Relaxed structures: BaO

In BaO, one Ba atom in 16 was replaced by Mg, Gd or Hf. All runs used one cell of 32 atoms, in which the atoms and the lattice relaxed.

BaO (Fm-3m), relaxed in PBEsol:
{"group": "Fm-3m", "cell": {"a": 5.49}, "sites": [["Ba", "4a", 0, 0, 0], ["O", "4b", 0, 0, 0.5]]}

BaO (Fm-3m), relaxed in HSE12:
{"group": "Fm-3m", "cell": {"a": 5.523}, "sites": [["Ba", "4a", 0, 0, 0], ["O", "4b", 0, 0, 0.5]]}

Mg substituting for Ba in BaO (Fm-3m), 1 in 16, relaxed in PBEsol:
{"group": "R3m", "cell": {"a": 15.407, "c": 9.507}, "sites": [["Ba", "9b", 0.0849, 0.1698, 0.6564], ["Ba", "9b", 0.1639, 0.082, 0.322], ["Ba", "9b", 0.169, 0.3379, 0.3344], ["Ba", "18c", 0.0032, 0.2471, 0.0003], ["Mg", "3a", 0, 0, 0.9158], ["O", "3a", 0, 0, 0.497], ["O", "9b", 0.0917, 0.1834, 0.1856], ["O", "9b", 0.141, 0.0705, 0.8521], ["O", "9b", 0.167, 0.334, 0.8277], ["O", "18c", 0.0829, 0.4145, 0.1715]]}

Mg substituting for Ba in BaO (Fm-3m), 1 in 16, relaxed in r2SCAN:
{"group": "R3m", "cell": {"a": 15.556, "c": 9.613}, "sites": [["Ba", "9b", 0.0851, 0.1702, 0.6566], ["Ba", "9b", 0.1638, 0.0819, 0.3227], ["Ba", "9b", 0.1689, 0.3379, 0.335], ["Ba", "18c", 0.0033, 0.247, 0.0013], ["Mg", "3a", 0, 0, 0.9116], ["O", "3a", 0, 0, 0.4968], ["O", "9b", 0.0918, 0.1836, 0.1857], ["O", "9b", 0.1397, 0.0699, 0.8516], ["O", "9b", 0.167, 0.334, 0.8276], ["O", "18c", 0.0824, 0.4147, 0.1708]]}

Mg substituting for Ba in BaO (Fm-3m), 1 in 16, relaxed in HSE12:
{"group": "R3m", "cell": {"a": 15.499, "c": 9.587}, "sites": [["Ba", "9b", 0.0853, 0.1705, 0.6568], ["Ba", "9b", 0.1637, 0.0818, 0.323], ["Ba", "9b", 0.1686, 0.3372, 0.3342], ["Ba", "18c", 0.0033, 0.247, 0.0018], ["Mg", "3a", 0, 0, 0.9093], ["O", "3a", 0, 0, 0.497], ["O", "9b", 0.0916, 0.1832, 0.1854], ["O", "9b", 0.1399, 0.07, 0.8509], ["O", "9b", 0.1671, 0.3343, 0.8285], ["O", "18c", 0.0821, 0.415, 0.1709]]}

Mg substituting for Ba in BaO (Fm-3m), 1 in 16, relaxed in HSE06:
{"group": "R3m", "cell": {"a": 15.524, "c": 9.602}, "sites": [["Ba", "9b", 0.0853, 0.1706, 0.6566], ["Ba", "9b", 0.1636, 0.0818, 0.3228], ["Ba", "9b", 0.1686, 0.3371, 0.3338], ["Ba", "18c", 0.0032, 0.247, 0.0016], ["Mg", "3a", 0, 0, 0.9092], ["O", "3a", 0, 0, 0.4968], ["O", "9b", 0.0916, 0.1832, 0.1856], ["O", "9b", 0.1401, 0.07, 0.8511], ["O", "9b", 0.1672, 0.3344, 0.8287], ["O", "18c", 0.0821, 0.415, 0.1713]]}

Gd substituting for Ba in BaO (Fm-3m), 1 in 16, spin-polarized, relaxed in PBEsol:
{"group": "Im-3m", "cell": {"a": 10.877}, "sites": [["Ba", "6b", 0, 0, 0.5], ["Ba", "24h", 0, 0.2479, 0.2479], ["Gd", "2a", 0, 0, 0], ["O", "8c", 0.25, 0.25, 0.25], ["O", "12d", 0, 0.25, 0.5], ["O", "12e", 0, 0, 0.2204]]}

Gd substituting for Ba in BaO (Fm-3m), 1 in 16, spin-polarized, relaxed in r2SCAN:
{"group": "Im-3m", "cell": {"a": 10.986}, "sites": [["Ba", "6b", 0, 0, 0.5], ["Ba", "24h", 0, 0.2479, 0.2479], ["Gd", "2a", 0, 0, 0], ["O", "8c", 0.25, 0.25, 0.25], ["O", "12d", 0, 0.25, 0.5], ["O", "12e", 0, 0, 0.2203]]}

Hf substituting for Ba in BaO (Fm-3m), 1 in 16, spin-polarized, relaxed in PBEsol:
{"group": "Im-3m", "cell": {"a": 10.808}, "sites": [["Ba", "6b", 0, 0, 0.5], ["Ba", "24h", 0, 0.247, 0.247], ["Hf", "2a", 0, 0, 0], ["O", "8c", 0.25, 0.25, 0.25], ["O", "12d", 0, 0.25, 0.5], ["O", "12e", 0, 0, 0.1999]]}

Hf substituting for Ba in BaO (Fm-3m), 1 in 16, spin-polarized, relaxed in r2SCAN:
{"group": "Im-3m", "cell": {"a": 10.918}, "sites": [["Ba", "6b", 0, 0, 0.5], ["Ba", "24h", 0, 0.2469, 0.2469], ["Hf", "2a", 0, 0, 0], ["O", "8c", 0.25, 0.25, 0.25], ["O", "12d", 0, 0.25, 0.5], ["O", "12e", 0, 0, 0.1986]]}
